Relaxed structures: NaYBi

Biaxial strain was applied to NaYBi in the (001) plane. Positive strain is tensile. Indices refer to the conventional cell of the ordered crystal (I4/mmm). The atoms and the rest of the lattice relaxed, so that the only stress is the imposed one.

NaYBi (I4/mmm), -1.5% biaxial strain in the (001) plane, relaxed in PBE (VASP):
{"group": "I4/mmm", "cell": {"a": 4.421, "c": 17.727}, "sites": [["Bi", "4e", 0, 0, 0.1452], ["Na", "4c", 0, 0.5, 0], ["Y", "4e", 0, 0, 0.3238]]}

NaYBi (I4/mmm), -3% biaxial strain in the (001) plane, relaxed in PBE (VASP):
{"group": "I4/mmm", "cell": {"a": 4.354, "c": 17.834}, "sites": [["Bi", "4e", 0, 0, 0.1436], ["Na", "4c", 0, 0.5, 0], ["Y", "4e", 0, 0, 0.3217]]}

NaYBi (I4/mmm), -4.5% biaxial strain in the (001) plane, relaxed in PBE (VASP):
{"group": "I4/mmm", "cell": {"a": 4.287, "c": 17.939}, "sites": [["Bi", "4e", 0, 0, 0.1399], ["Na", "4c", 0, 0.5, 0], ["Y", "4e", 0, 0, 0.3171]]}

NaYBi (I4/mmm), -4.5% biaxial strain in the (001) plane, other dimensions held, relaxed in PBE (VASP):
{"group": "I4/mmm", "cell": {"a": 4.287, "c": 17.613}, "sites": [["Bi", "4e", 0, 0, 0.1394], ["Na", "4c", 0, 0.5, 0], ["Y", "4e", 0, 0, 0.3182]]}
